Monoclinic RbTlCuAuI4 from first principles

This crystal was built from RbTlAu2I4 (I222) by replacing 50% of the Au by Cu in an ordered pattern.

We optimised the atoms and lattice with plane-wave HSE06 in our DFT code, keeping the symmetry. For comparison we relaxed it with r2SCAN (our DFT code) and the machine-learned potential SevenNet-0.

Computing times, on virtual CPUs of a shared AMD EPYC server
Method | k-points | One run
HSE06 (our DFT code) | 5×5×5 | 77 s on 8 CPUs
r2SCAN (our DFT code) | 5×5×5 | 2.7 min on 1 CPU
r2SCAN+D3(BJ) (our DFT code) | 5×5×5 | 1.7 min on 1 CPU
TASK (VASP) | 5×5×5 | not given
r2SCAN0 (our DFT code) | 2×2×2 | 98 s on 1 CPU
G0W0@r2SCAN (VASP) | 2×2×2 | not given
evGW0@r2SCAN (VASP) | 2×2×2 | not given
SevenNet-0 | n/a | under 1 s on 1 CPU
One run is the wall time to compute the 8-atom cell from scratch, at fixed geometry with those k-points, plus any analysis of its bands, orbitals and charges, which differs between methods. Semilocal runs correct the energies, forces and stresses of r2SCAN0 (our DFT code) for a coarse k-mesh, and a single run's time leaves them out.

Spin-orbit coupling is left out of the properties listed below, though the crystal holds I and Tl. The formation energy's elemental references include the I2 molecule.

The crystal is monoclinic (C2). Its primitive cell in extended XYZ format, in Å:
8
Lattice="-4.1989 4.4133 4.5379 4.1989 -4.4133 4.5379 4.267 4.4785 -4.5379" pbc="T T T"
Rb 0 0 0.053
I 1.873 2.661 -1.776
I 2.394 1.817 2.761
I 1.772 6.097 1.851
I -1.704 2.795 1.851
Cu 0.034 4.446 1.291
Au 4.233 0.033 2.991
Tl 0 0 4.591

Rb has 8 I at 3.73 to 4.05 Å; Tl has 4 I at 3.48 to 3.52 Å.

At 0 K, HSE06 finds no imaginary vibration at the zone centre, though PBEsol in our DFT code finds almost no stiffness against one strain.

Band gap (eV): HSE06 gives 3.73, r2SCAN gives 2.57
Formation energy (eV/atom): HSE06 gives −0.771, r2SCAN gives −0.788, SevenNet-0 gives −0.702
Volume per atom (Å³): HSE06 gives 42.70, r2SCAN gives 39.90, SevenNet-0 gives 43.97
Harmonic-mean electron mass (m_e): r2SCAN gives 1.669
Harmonic-mean hole mass (m_e): r2SCAN gives 2.29

The self-consistent evGW0@r2SCAN in the program VASP gives a band gap of 4.12 eV. TASK in the program VASP disagrees on the harmonic-mean hole mass, giving 3.49 m_e.